Relaxed structures from a DFT study of Li on Ti's site in TiO2 (I41/amd)

They can include metastable forms and reference structures, such as a clean host or a free molecule. Learned potentials proposed many of the starting structures, and made any amorphous part.

A periodic cell (LiO96Ti47, atomic moments summing to 0.9 μB), relaxed in r2SCAN:
144
Lattice="0 -7.5551 9.58 0 7.5551 9.58 -11.3326 -7.5551 0" pbc="T T T"
O -3.73 -2.818 0.808
Ti -7.64 -4.721 1.245
O -5.665 -4.706 1.61
O -1.849 -0.811 1.607
O -7.532 -4.722 3.219
O -3.782 -4.722 3.194
O -3.771 -0.961 3.179
O -0.006 -1.003 3.242
Ti -9.434 -8.492 3.637
Ti -9.507 -4.739 3.562
Ti -5.695 -4.721 3.587
Ti -5.671 -0.958 3.594
Ti -1.911 -0.928 3.633
O -9.425 -6.619 4.026
O -5.672 -6.623 4.001
O -5.652 -2.834 4.012
O -1.901 -2.839 3.993
O -1.92 0.938 4.026
O -9.45 -8.508 5.597
O -9.413 -4.721 5.639
O -5.682 -4.727 5.591
O -1.887 -4.742 5.578
O -5.664 -0.954 5.584
O -1.895 -0.95 5.598
O -1.933 2.837 5.639
Ti -9.456 -10.418 5.982
Ti -9.436 -6.597 5.992
Ti -5.7 -6.616 5.972
Ti -9.419 -2.864 5.981
Ti -5.656 -2.844 5.996
Ti -1.881 -2.847 5.979
Ti -5.646 0.938 5.974
Ti -1.908 0.97 5.992
O -7.559 -6.632 6.408
O -3.811 -6.611 6.377
O -7.552 -2.829 6.418
O -3.776 -2.849 6.403
O -0.006 -2.846 6.359
O -3.785 0.922 6.408
O -0.006 0.969 6.387
O -0.005 4.753 6.421
O -1.891 -6.667 7.913
O -9.467 -10.416 7.97
O -9.446 -6.576 7.986
O -5.671 -6.605 7.983
O -1.875 -2.856 7.974
O -9.457 -2.795 7.998
O -5.664 -2.836 7.994
O -5.673 0.949 7.982
O -1.898 0.982 7.986
O -1.886 4.76 7.997
Ti -0.008 1.02 8.336
Ti -7.566 -10.402 8.393
Ti -7.563 -6.605 8.403
Ti -3.806 -6.593 8.389
Ti -7.554 -2.823 8.398
Ti -3.775 -2.848 8.391
Ti -0.005 -2.643 8.388
Ti -3.786 0.948 8.402
Ti -7.545 0.962 8.388
Ti -0.004 4.693 8.355
O -0.005 -4.842 8.5
O -0.004 -0.86 8.71
O -7.581 -8.501 8.786
O -3.785 -8.492 8.795
O -7.556 -4.713 8.797
O -3.732 -4.729 8.782
O -7.556 -0.937 8.795
O -3.762 -0.946 8.785
O -3.789 2.842 8.797
O -0.003 2.865 8.804
O -0.006 6.632 8.954
O -0.013 -5.536 9.638
O -0.004 -2.764 10.237
O -0.01 0.921 10.346
O -7.56 -10.389 10.37
O -7.551 -6.612 10.376
O -3.803 -6.603 10.366
O -7.616 -2.819 10.388
O -3.795 -2.835 10.37
O -3.796 0.942 10.376
O -7.548 0.951 10.366
O -0.01 4.639 10.449
Ti -7.55 -8.507 10.771
Ti -3.772 -8.482 10.777
Ti -7.53 -4.717 10.789
Ti -3.71 -4.72 10.823
Ti -3.796 -0.952 10.77
Ti -0.009 -0.992 10.783
Ti -7.574 -0.926 10.777
Ti -0.007 2.705 10.845
Ti -3.817 2.837 10.79
Ti -0.006 6.351 10.885
Li -0.011 -4.362 11.143
O -9.446 -8.5 11.178
O -5.657 -8.502 11.179
O -9.452 -4.752 11.191
O -5.683 -4.706 11.191
O -1.901 -0.952 11.174
O -5.689 -0.946 11.179
O -9.496 -0.817 11.188
O -1.896 2.804 11.191
O -9.425 -12.293 11.26
O -1.925 -4.725 11.26
O -7.548 -8.526 12.754
O -7.565 -4.723 12.774
O -3.816 -4.732 12.8
O -7.575 -0.962 12.76
O -3.797 -0.967 12.754
O -0.007 -0.977 12.754
O -0.007 2.786 12.785
O -0.009 -4.714 13.031
Ti -1.85 -4.731 13.141
Ti -9.44 -8.537 13.154
Ti -9.429 -4.724 13.16
Ti -5.657 -4.724 13.169
Ti -5.675 -0.957 13.174
Ti -1.908 -0.977 13.159
Ti -1.92 2.835 13.161
O -9.411 -6.63 13.544
O -1.933 0.927 13.542
O -9.426 -10.397 13.589
O -5.677 -6.625 13.581
O -9.443 -2.843 13.569
O -5.688 -2.835 13.591
O -1.924 -2.842 13.589
O -9.398 -8.518 15.141
O -1.944 -0.962 15.138
O -9.457 -4.74 15.157
O -5.663 -4.728 15.172
O -5.682 -0.953 15.163
Ti -9.363 -6.641 15.491
Ti -1.983 0.927 15.494
Ti -1.921 -2.854 15.565
Ti -5.683 -2.844 15.575
O -0.005 0.81 15.807
O -7.535 -6.609 15.959
O -7.567 -2.847 15.982
O -3.793 -2.828 15.998
O -9.453 -6.666 17.496
O -5.679 -2.834 17.575
Ti -0.007 0.714 17.65
Ti -3.789 -2.824 17.979
O -7.607 -4.728 18.363

A periodic cell (LiO96Ti47, charge +2, atomic moments summing to 2.5 μB), relaxed in r2SCAN:
144
Lattice="0 -7.5551 9.58 0 7.5551 9.58 -11.3326 -7.5551 0" pbc="T T T"
O -3.69 -2.824 0.794
O -10.519 -6.33 0.965
Ti -7.325 -4.715 1.152
O -5.604 -4.67 1.564
O -1.851 -0.805 1.603
O -7.703 -4.713 3.002
O -11.323 -8.536 3.226
O -3.802 -4.714 3.19
O -3.769 -0.951 3.174
Ti -9.418 -8.495 3.626
Ti -5.667 -4.713 3.613
Ti -1.902 -0.911 3.618
Ti -9.515 -4.698 3.818
O -9.424 -6.618 4.043
O -5.734 -6.598 3.976
O -5.722 -2.842 3.991
O -1.891 -2.829 3.988
O -1.848 0.96 4.004
O -9.433 -8.514 5.61
O -5.696 -4.718 5.553
O -1.875 -4.725 5.573
O -5.654 -0.955 5.574
O -1.929 -0.934 5.581
O -1.86 2.843 5.602
O -9.489 -4.705 5.668
Ti -9.483 -10.416 5.997
Ti -9.446 -6.669 6.027
Ti -5.71 -6.622 5.974
Ti -9.425 -2.754 6.039
Ti -5.658 -2.817 6.002
Ti -1.886 -2.823 5.978
Ti -5.629 0.946 5.967
Ti -1.895 0.984 5.982
O -7.569 -6.604 6.404
O -3.813 -6.593 6.379
O -3.782 -2.851 6.402
O -7.557 -2.839 6.424
O -0.015 -2.781 6.359
O -0.006 0.926 6.393
O -3.778 0.958 6.39
O -0.007 4.785 6.432
O -9.482 -10.499 7.978
O -9.451 -6.606 7.994
O -5.688 -6.618 7.966
O -1.909 -6.563 7.959
O -1.88 -2.916 7.987
O -9.46 -2.767 8.018
O -5.668 -2.822 7.988
O -5.663 0.923 7.974
O -1.899 0.993 7.976
O -1.889 4.758 7.986
Ti -7.58 -10.391 8.367
Ti -7.567 -6.608 8.41
Ti -3.828 -6.592 8.399
Ti -3.779 -2.855 8.398
Ti -7.551 -2.839 8.406
Ti -0.016 -2.742 8.408
Ti -7.532 0.935 8.366
Ti -3.778 0.935 8.395
Ti -0.022 0.975 8.352
Ti -0.024 4.709 8.361
O -0.106 -4.847 8.659
O -0.038 -0.909 8.72
O -7.589 -8.515 8.793
O -3.766 -8.488 8.781
O -11.324 -4.689 8.791
O -7.566 -4.722 8.801
O -3.796 -4.728 8.798
O -3.741 -0.952 8.783
O -7.573 -0.936 8.793
O -3.781 2.84 8.792
O -0.018 6.711 8.961
O -11.216 -10.324 10.283
O 0.001 0.924 10.342
O -7.69 -10.425 10.375
O -7.52 -6.62 10.378
O -3.863 -6.62 10.366
O -7.563 -2.831 10.387
O -3.771 -2.84 10.378
O -3.777 0.944 10.37
O -7.549 0.952 10.365
O -0.04 4.651 10.434
Ti -11.319 -8.556 10.781
Ti -7.553 -8.516 10.777
Ti -3.768 -8.491 10.772
Ti -11.285 -4.847 10.817
Ti -7.513 -4.729 10.8
Ti -3.743 -4.73 10.816
Li -0.262 -4.437 10.797
Ti -7.541 -0.953 10.781
Ti -3.768 -0.955 10.77
Ti -3.669 2.837 10.75
O -9.736 -12.987 10.88
Ti -0.009 6.361 10.866
O -5.664 -8.579 11.169
O -9.435 -8.451 11.2
O -1.946 -4.847 11.221
O -9.435 -4.74 11.186
O -5.671 -4.71 11.213
O -1.881 -0.969 11.178
O -9.457 -0.928 11.194
O -5.668 -0.942 11.175
O -1.868 2.794 11.2
O -11.23 -12.208 12.81
O -11.324 -8.506 12.768
O -7.544 -8.484 12.76
O -11.329 -4.755 12.775
O -7.556 -4.72 12.779
O -3.778 -4.695 12.816
O -7.558 -0.955 12.761
O -3.783 -0.947 12.759
Ti -1.809 -4.727 13.091
Ti -9.435 -8.492 13.164
Ti -5.67 -8.503 13.162
Ti -9.421 -4.705 13.164
Ti -5.636 -4.712 13.181
Ti -5.658 -0.953 13.169
Ti -1.886 -0.977 13.158
Ti -1.89 2.85 13.194
O -9.381 -10.355 13.632
O -9.409 -6.607 13.578
O -5.654 -6.616 13.579
O -9.438 -2.834 13.582
O -5.686 -2.825 13.595
O -1.87 -2.842 13.569
O -1.927 0.939 13.56
O -1.951 -0.955 15.146
O -9.422 -8.476 15.188
O -9.476 -4.725 15.161
O -5.686 -4.721 15.179
O -5.666 -0.936 15.156
Ti -9.368 -6.592 15.523
Ti -1.996 0.928 15.489
Ti -1.916 -2.852 15.555
Ti -5.685 -2.838 15.576
O -0.021 0.824 15.864
O -7.543 -6.626 15.963
O -3.79 -2.853 15.984
O -7.574 -2.823 15.986
O -9.46 -6.533 17.537
O -5.68 -2.813 17.576
Ti -0.032 0.851 17.68
Ti -3.791 -2.817 17.965
O -7.512 -4.733 18.34

A periodic cell (LiO48Ti23, atomic moments summing to 0.9 μB), relaxed in r2SCAN:
72
Lattice="0 0 9.58 -7.5551 7.5551 0 -9.4438 -1.8888 4.79" pbc="T T T"
Ti -3.776 2.825 1.222
Ti -7.528 6.481 1.261
O -5.715 2.861 1.626
O -9.402 6.803 1.585
O -11.314 6.624 3.148
O -7.596 2.796 3.185
O -3.825 2.844 3.221
O -7.538 6.607 3.223
Ti -5.634 -0.972 3.57
Ti -5.687 2.821 3.575
Ti -9.434 6.629 3.61
Ti -9.459 2.797 3.676
O -9.557 0.92 3.923
O -5.668 0.924 3.961
O -1.859 0.983 3.997
O -13.214 4.714 3.993
O -5.688 4.702 4.034
O -9.46 4.764 3.962
O -5.607 -0.974 5.556
O -13.208 2.82 5.571
O -5.854 2.791 5.599
O -9.342 2.922 5.555
O -9.471 6.656 5.557
O -8.674 -0.664 5.747
Ti -5.545 0.912 5.926
Ti -1.857 0.983 5.958
Li -9.677 1.175 5.992
Ti -13.19 4.69 5.986
Ti -9.438 4.717 5.961
Ti -5.684 4.67 6.011
O -7.81 0.21 6.245
O -3.785 0.991 6.334
O -11.427 0.85 6.422
O -15.084 4.67 6.417
O -11.319 4.7 6.401
O -7.562 4.831 6.448
O -5.836 0.956 7.788
O -1.942 0.931 7.96
O -13.215 4.711 7.977
O -9.439 4.794 7.998
O -5.691 4.783 8.005
O -9.427 1.052 8.061
Ti -11.301 0.959 8.301
Ti -3.806 0.96 8.359
Ti -15.084 4.691 8.405
Ti -11.317 4.72 8.391
Ti -7.57 4.751 8.403
Ti -7.68 0.922 8.469
O -7.554 -0.973 8.815
O -3.849 2.827 8.765
O -11.356 2.852 8.789
O -7.547 2.887 8.8
O -11.396 6.633 8.759
O -7.564 6.781 8.981
O -3.884 0.95 10.316
O -7.569 0.929 10.368
O -11.337 0.96 10.39
O -15.09 4.696 10.393
O -11.286 4.749 10.371
O -7.609 4.726 10.432
Ti -7.486 -1.016 10.776
Ti -11.317 2.816 10.779
Ti -7.595 2.795 10.805
Ti -11.282 6.626 10.751
O -5.641 -0.964 11.159
O -9.432 -0.929 11.185
O -13.252 2.789 11.183
O -9.462 2.83 11.167
O -7.525 -0.948 12.735
O -11.352 2.852 12.766
Ti -9.415 -0.823 13.083
Ti -13.221 2.819 13.162

A periodic cell (LiO48Ti23, charge +2, net moment 3 μB), relaxed in HSE06:
72
Lattice="0 0 9.58 -7.5551 7.5551 0 -9.4438 -1.8888 4.79" pbc="T T T"
Ti -3.796 2.85 1.249
Ti -7.544 6.344 1.29
O -9.404 6.753 1.574
O -5.722 2.83 1.673
O -11.319 6.65 3.136
O -7.625 2.73 3.222
O -3.822 2.858 3.239
O -7.547 6.609 3.198
Ti -5.64 -0.955 3.586
Ti -5.66 2.822 3.597
Ti -9.49 2.995 3.639
Ti -9.451 6.693 3.584
O -9.552 0.815 3.903
O -9.463 4.804 3.91
O -5.656 0.928 4
O -1.853 1.013 3.98
O -13.203 4.726 4.004
O -5.715 4.702 4.043
O -9.391 2.991 5.49
O -9.493 6.66 5.51
O -5.658 -0.948 5.559
O -13.244 2.834 5.575
O -5.775 2.792 5.61
O -8.634 -0.626 5.777
Ti -5.425 0.932 5.943
Ti -1.861 1.007 5.889
Li -9.776 1.334 6.017
Ti -13.197 4.703 5.989
Ti -5.659 4.661 6.012
Ti -9.449 4.759 5.983
O -7.883 0.245 6.066
O -3.722 0.977 6.38
O -15.113 4.718 6.418
O -11.332 4.741 6.409
O -11.451 0.908 6.452
O -7.557 4.793 6.455
O -5.843 0.944 7.764
O -9.356 1.011 8.012
O -1.902 1.01 7.978
O -13.221 4.697 7.962
O -9.44 4.775 7.975
O -5.687 4.758 7.995
Ti -11.28 1.011 8.292
Ti -3.808 0.985 8.431
Ti -15.08 4.687 8.398
Ti -11.327 4.74 8.384
Ti -7.56 4.669 8.364
Ti -7.664 0.957 8.584
O -7.522 -0.973 8.83
O -3.862 2.831 8.793
O -11.325 2.856 8.797
O -7.529 2.861 8.839
O -11.364 6.645 8.77
O -7.558 6.718 8.983
O -3.861 0.958 10.327
O -7.631 0.918 10.425
O -11.29 0.966 10.376
O -15.055 4.681 10.385
O -7.587 4.658 10.444
O -11.321 4.752 10.355
Ti -11.278 6.611 10.75
Ti -7.432 -1.064 10.762
Ti -11.327 2.824 10.777
Ti -7.606 2.758 10.895
O -9.447 -1.09 11.116
O -5.645 -0.955 11.176
O -13.236 2.796 11.208
O -9.475 2.887 11.181
O -7.559 -0.92 12.738
O -11.347 2.787 12.779
Ti -9.476 -1.058 12.921
Ti -13.233 2.831 13.179

A periodic cell (LiO48Ti23, charge +1, net moment 2 μB), relaxed in HSE06:
72
Lattice="0 0 9.58 -7.5551 7.5551 0 -9.4438 -1.8888 4.79" pbc="T T T"
Ti -3.791 2.836 1.234
Ti -7.554 6.38 1.247
O -9.417 6.714 1.589
O -5.708 2.845 1.657
O -11.329 6.634 3.143
O -7.603 2.793 3.201
O -3.826 2.85 3.243
O -7.544 6.629 3.192
Ti -5.65 -0.96 3.589
Ti -5.647 2.83 3.593
Ti -9.445 6.59 3.595
Ti -9.479 2.768 3.671
O -9.462 4.766 3.943
O -9.518 0.861 3.952
O -5.683 0.93 3.993
O -1.86 0.989 3.987
O -13.195 4.719 4.013
O -5.701 4.716 4.044
O -9.379 2.954 5.515
O -9.458 6.648 5.529
O -5.652 -0.953 5.558
O -13.228 2.824 5.573
O -5.768 2.802 5.6
O -8.62 -0.617 5.85
Ti -5.442 0.937 5.941
Ti -1.853 0.984 5.874
Li -9.811 1.306 5.986
Ti -13.196 4.694 5.988
Ti -9.449 4.733 5.953
Ti -5.664 4.673 6.008
O -7.849 0.268 6.073
O -3.739 0.975 6.361
O -15.106 4.707 6.417
O -11.325 4.725 6.403
O -7.562 4.778 6.449
O -11.456 0.875 6.46
O -5.884 0.953 7.739
O -1.942 0.93 7.949
O -9.363 1.001 8.018
O -13.22 4.691 7.959
O -9.438 4.808 7.981
O -5.693 4.79 7.993
Ti -11.266 0.976 8.304
Ti -3.746 0.959 8.411
Ti -15.097 4.704 8.386
Ti -11.326 4.725 8.382
Ti -7.573 4.684 8.361
Ti -7.657 0.964 8.584
O -7.523 -0.963 8.825
O -3.864 2.826 8.787
O -11.313 2.853 8.792
O -7.548 2.881 8.816
O -11.406 6.632 8.775
O -7.566 6.836 9.035
O -3.836 0.949 10.321
O -7.579 0.945 10.417
O -11.336 0.966 10.366
O -15.099 4.699 10.385
O -11.308 4.745 10.357
O -7.594 4.679 10.409
Ti -7.447 -1.057 10.777
Ti -11.322 2.818 10.778
Ti -11.289 6.605 10.758
Ti -7.599 2.793 10.894
O -9.447 -0.925 11.136
O -5.647 -0.954 11.168
O -13.249 2.804 11.2
O -9.47 2.832 11.189
O -7.54 -0.977 12.725
O -11.357 2.813 12.761
Ti -9.473 -0.841 12.969
Ti -13.229 2.826 13.174

A periodic cell (LiO48Ti23, net moment 1 μB), relaxed in HSE06:
72
Lattice="0 0 9.58 -7.5551 7.5551 0 -9.4438 -1.8888 4.79" pbc="T T T"
Ti -3.728 2.831 1.262
Ti -7.546 6.295 1.285
O -9.381 6.729 1.588
O -5.698 2.793 1.661
O -7.595 2.771 3.212
O -3.832 2.814 3.239
O -11.314 6.63 3.162
O -7.545 6.578 3.208
Ti -5.639 -0.95 3.608
Ti -5.659 2.796 3.609
Ti -9.449 3.062 3.621
Ti -9.445 6.735 3.598
O -9.444 0.791 3.746
O -9.435 4.82 3.921
O -5.705 0.91 4.03
O -1.914 0.99 4.004
O -13.183 4.716 4.023
O -5.691 4.693 4.024
O -9.452 0.107 4.851
O -9.44 2.969 5.456
O -9.496 6.63 5.529
O -5.671 -0.963 5.581
O -13.279 2.837 5.592
O -5.69 2.82 5.608
Ti -5.752 0.923 6.04
Ti -2 0.987 5.974
Ti -13.217 4.714 5.991
Ti -9.458 4.74 5.996
Ti -5.631 4.676 6
Li -9.46 1.337 6.336
O -3.791 0.95 6.413
O -11.337 4.73 6.418
O -15.147 4.763 6.399
O -7.549 4.757 6.447
O -7.515 0.923 6.494
O -11.407 1.008 6.5
O -1.863 0.88 7.925
O -5.624 0.939 8.02
O -13.224 4.69 7.961
O -9.437 4.706 7.97
O -5.672 4.703 7.998
O -9.45 0.973 8.223
Ti -7.639 0.895 8.335
Ti -11.295 0.999 8.35
Ti -3.816 0.964 8.401
Ti -7.541 4.604 8.364
Ti -15.092 4.685 8.398
Ti -11.331 4.726 8.406
O -7.514 -0.985 8.792
O -7.529 2.814 8.824
O -3.722 2.834 8.816
O -11.367 2.857 8.834
O -11.325 6.605 8.807
O -7.539 6.604 8.957
O -7.536 0.874 10.415
O -3.774 0.947 10.372
O -11.362 0.95 10.431
O -7.582 4.607 10.446
O -15.047 4.681 10.35
O -11.279 4.736 10.382
Ti -7.449 -1.003 10.737
Ti -7.55 2.654 10.848
Ti -11.302 2.811 10.804
Ti -11.286 6.617 10.764
O -9.424 -1.084 11.061
O -5.622 -0.961 11.189
O -13.222 2.831 11.231
O -9.453 2.794 11.184
O -7.538 -1.031 12.715
O -11.323 2.837 12.788
Ti -9.439 -1.207 12.868
Ti -13.209 2.814 13.201

A periodic cell (LiO48Ti23, charge -1), relaxed in HSE06:
72
Lattice="0 0 9.58 -7.5551 7.5551 0 -9.4438 -1.8888 4.79" pbc="T T T"
Ti -3.724 2.825 1.253
Ti -7.558 6.317 1.271
O -5.689 2.807 1.65
O -9.392 6.707 1.595
O -7.578 2.818 3.199
O -3.832 2.795 3.234
O -11.319 6.611 3.162
O -7.547 6.568 3.21
Ti -5.66 -0.953 3.586
Ti -5.653 2.802 3.603
Ti -9.451 6.671 3.609
O -9.436 0.828 3.747
Ti -9.444 2.911 3.663
O -9.445 4.756 3.945
O -5.719 0.91 4.016
O -1.907 0.963 3.987
O -13.181 4.714 4.024
O -5.666 4.704 4.022
O -9.481 -0.033 4.905
O -9.434 2.924 5.497
O -9.472 6.615 5.528
O -5.677 -0.962 5.575
O -13.282 2.837 5.583
O -5.685 2.828 5.595
Ti -5.735 0.922 6.03
Ti -1.964 0.976 5.958
Ti -13.219 4.716 5.987
Ti -9.457 4.708 5.966
Ti -5.634 4.685 5.989
Li -9.452 1.229 6.284
O -3.791 0.958 6.392
O -11.333 4.721 6.41
O -7.551 4.748 6.439
O -15.144 4.765 6.399
O -11.417 1.035 6.505
O -7.495 0.962 6.499
O -1.891 0.814 7.886
O -5.612 0.927 8.011
O -13.222 4.694 7.956
O -9.438 4.714 7.968
O -5.674 4.717 7.992
O -9.444 0.956 8.215
Ti -7.623 0.917 8.327
Ti -11.284 0.976 8.348
Ti -3.794 0.955 8.378
Ti -7.546 4.642 8.36
Ti -15.099 4.706 8.391
Ti -11.325 4.716 8.401
O -7.522 -0.975 8.779
O -7.532 2.835 8.818
O -3.716 2.831 8.803
O -11.356 2.853 8.827
O -11.337 6.595 8.81
O -7.541 6.627 8.974
O -15.081 4.695 10.345
O -7.499 0.895 10.401
O -3.757 0.946 10.363
O -11.39 0.95 10.411
O -7.593 4.622 10.438
O -11.272 4.725 10.377
Ti -7.51 -0.988 10.744
Ti -7.545 2.671 10.843
Ti -11.296 2.808 10.803
Ti -11.309 6.617 10.763
O -9.427 -0.959 11.065
O -5.624 -0.951 11.177
O -13.23 2.841 11.221
O -9.452 2.753 11.193
O -7.521 -1.083 12.686
O -11.335 2.854 12.777
Ti -9.45 -1.083 12.963
Ti -13.206 2.816 13.193

A periodic cell (LiO48Ti23, charge -3), relaxed in HSE06:
72
Lattice="0 0 9.58 -7.5551 7.5551 0 -9.4438 -1.8888 4.79" pbc="T T T"
Ti -3.727 2.826 1.241
Ti -7.561 6.661 1.154
O -5.686 2.834 1.632
O -9.449 6.606 1.606
O -3.827 2.833 3.212
O -7.571 2.852 3.176
O -11.337 6.623 3.173
O -7.549 6.641 3.171
Ti -5.677 -0.933 3.59
Ti -5.666 2.827 3.584
Ti -9.438 6.609 3.601
Ti -9.439 2.757 3.651
O -9.44 0.943 3.797
O -5.694 0.938 4.015
O -1.908 0.96 4.008
O -13.218 4.72 4.013
O -5.678 4.726 4.011
O -9.44 4.771 3.974
O -9.446 -1.017 5.512
O -9.45 2.904 5.512
O -5.664 -0.95 5.572
O -13.233 2.839 5.572
O -5.667 2.839 5.579
O -9.452 6.631 5.553
Ti -9.436 4.67 5.942
Li -9.443 0.945 5.997
Ti -1.886 0.947 5.989
Ti -5.716 0.95 6.031
Ti -13.221 4.721 5.988
Ti -5.662 4.727 5.986
O -3.759 0.95 6.423
O -15.105 4.72 6.404
O -11.339 4.733 6.404
O -7.551 4.735 6.394
O -11.405 0.948 6.464
O -7.482 0.948 6.465
O -5.614 0.936 8.001
O -1.871 0.919 7.965
O -13.22 4.718 7.962
O -9.447 4.682 7.96
O -5.66 4.696 7.961
O -9.443 0.941 8.174
Ti -11.262 0.937 8.324
Ti -7.629 0.952 8.324
Ti -3.78 0.949 8.376
Ti -15.122 4.734 8.385
Ti -11.321 4.711 8.383
Ti -7.562 4.723 8.388
O -7.529 -0.953 8.801
O -11.35 2.841 8.801
O -7.53 2.816 8.799
O -3.74 2.837 8.807
O -11.308 6.605 8.802
O -7.548 6.559 8.764
O -7.555 4.702 10.343
O -7.54 0.936 10.404
O -3.786 0.939 10.37
O -11.353 0.954 10.403
O -15.104 4.717 10.352
O -11.348 4.727 10.352
Ti -7.589 -0.909 10.778
Ti -11.3 2.799 10.778
Ti -7.559 2.832 10.777
Ti -11.335 6.604 10.778
O -9.436 -0.96 11.15
O -5.661 -0.948 11.203
O -13.227 2.846 11.202
O -9.453 2.853 11.152
O -7.547 -0.969 12.753
O -11.341 2.849 12.754
Ti -9.451 -0.874 13.232
Ti -13.213 2.821 13.171

A periodic cell (LiO48Ti23, charge -2, net moment 1 μB), relaxed in HSE06:
72
Lattice="0 0 9.58 -7.5551 7.5551 0 -9.4438 -1.8888 4.79" pbc="T T T"
Ti -3.739 2.829 1.246
Ti -7.559 6.636 1.188
O -9.451 6.614 1.612
O -5.703 2.841 1.653
O -7.603 2.774 3.202
O -3.831 2.839 3.22
O -11.337 6.631 3.179
O -7.554 6.652 3.174
Ti -5.668 -0.93 3.6
Ti -5.658 2.813 3.599
Ti -9.448 2.957 3.63
Ti -9.443 6.683 3.598
O -9.445 0.943 3.695
O -5.671 0.934 4.026
O -1.912 0.979 4.015
O -13.217 4.721 4.011
O -5.707 4.717 4.013
O -9.437 4.802 3.963
O -9.434 -1.042 5.478
O -9.455 2.929 5.479
O -5.66 -0.954 5.579
O -13.239 2.842 5.578
O -5.65 2.836 5.59
O -9.458 6.638 5.553
Li -9.444 0.947 6.035
Ti -5.705 0.946 6.036
Ti -1.878 0.968 5.996
Ti -13.221 4.721 5.992
Ti -9.438 4.695 5.977
Ti -5.655 4.723 5.988
O -3.741 0.941 6.441
O -15.106 4.711 6.412
O -11.338 4.74 6.411
O -7.549 4.726 6.401
O -7.475 0.943 6.459
O -11.413 0.955 6.458
O -5.611 0.928 8.01
O -1.84 0.997 7.991
O -13.22 4.718 7.971
O -9.443 4.67 7.963
O -5.66 4.69 7.969
O -9.444 0.94 8.143
Ti -7.631 0.922 8.312
Ti -11.262 0.968 8.312
Ti -3.788 0.963 8.389
Ti -7.556 4.649 8.386
Ti -15.115 4.719 8.392
Ti -11.328 4.727 8.391
O -7.531 -0.959 8.806
O -11.349 2.847 8.807
O -7.527 2.797 8.805
O -3.764 2.84 8.817
O -7.559 6.528 8.752
O -11.28 6.613 8.803
O -7.545 4.694 10.342
O -7.567 0.93 10.405
O -3.803 0.941 10.38
O -11.325 0.96 10.404
O -15.086 4.708 10.356
O -11.365 4.736 10.356
Ti -7.587 -0.91 10.774
Ti -11.301 2.8 10.773
Ti -7.567 2.81 10.787
Ti -11.343 6.608 10.781
O -9.433 -1.031 11.138
O -9.456 2.924 11.14
O -5.671 -0.954 11.216
O -13.217 2.849 11.216
O -7.567 -0.92 12.776
O -11.32 2.801 12.775
Ti -9.443 -1.072 13.21
Ti -13.222 2.818 13.181

A periodic cell (LiO48Ti23, charge +2, net moment 3 μB), relaxed in DD-RSH-CAM:
72
Lattice="0 0 9.58 -7.5551 7.5551 0 -9.4438 -1.8888 4.79" pbc="T T T"
Ti -3.805 2.847 1.249
Ti -7.546 6.325 1.284
O -9.409 6.7 1.59
O -5.72 2.817 1.673
O -11.328 6.655 3.133
O -7.622 2.768 3.203
O -3.838 2.853 3.237
O -7.544 6.606 3.181
Ti -5.628 -0.95 3.599
Ti -5.655 2.821 3.606
Ti -9.49 3.034 3.621
Ti -9.448 6.697 3.567
O -9.548 0.814 3.902
O -9.47 4.825 3.903
O -5.662 0.925 4.012
O -1.865 1.001 3.995
O -13.205 4.721 4.02
O -5.709 4.708 4.052
O -5.645 -0.95 5.549
O -9.4 3.019 5.461
O -9.478 6.657 5.507
O -13.241 2.831 5.563
O -5.721 2.794 5.589
O -8.648 -0.599 5.831
Ti -1.863 0.997 5.896
O -7.908 0.308 5.97
Ti -5.419 0.933 5.957
Ti -13.202 4.702 5.987
Ti -5.65 4.672 6.01
Ti -9.45 4.772 5.994
Li -9.842 1.438 6.064
O -3.715 0.961 6.409
O -15.114 4.697 6.428
O -11.337 4.736 6.419
O -11.475 0.922 6.484
O -7.549 4.762 6.457
O -5.911 0.941 7.722
O -9.375 1.005 8.019
O -1.886 0.998 7.966
O -13.223 4.702 7.959
O -5.687 4.748 7.989
O -9.439 4.774 7.954
Ti -11.284 1.005 8.312
Ti -3.724 0.984 8.435
Ti -7.552 4.621 8.356
Ti -15.081 4.679 8.393
Ti -11.337 4.736 8.386
Ti -7.677 0.938 8.577
O -7.536 -0.976 8.843
O -7.546 2.847 8.833
O -3.848 2.821 8.802
O -11.329 2.854 8.809
O -11.361 6.641 8.784
O -7.555 6.746 9.016
O -3.815 0.95 10.323
O -11.321 4.747 10.346
O -7.615 0.915 10.412
O -11.303 0.958 10.372
O -7.581 4.64 10.411
O -15.057 4.684 10.376
Ti -11.292 6.598 10.749
Ti -7.431 -1.061 10.759
Ti -11.325 2.819 10.778
Ti -7.597 2.757 10.898
O -9.445 -1.085 11.129
O -5.645 -0.962 11.186
O -13.237 2.801 11.22
O -9.477 2.878 11.187
O -7.559 -0.929 12.731
O -11.347 2.807 12.765
Ti -9.438 -1.062 12.925
Ti -13.23 2.831 13.182
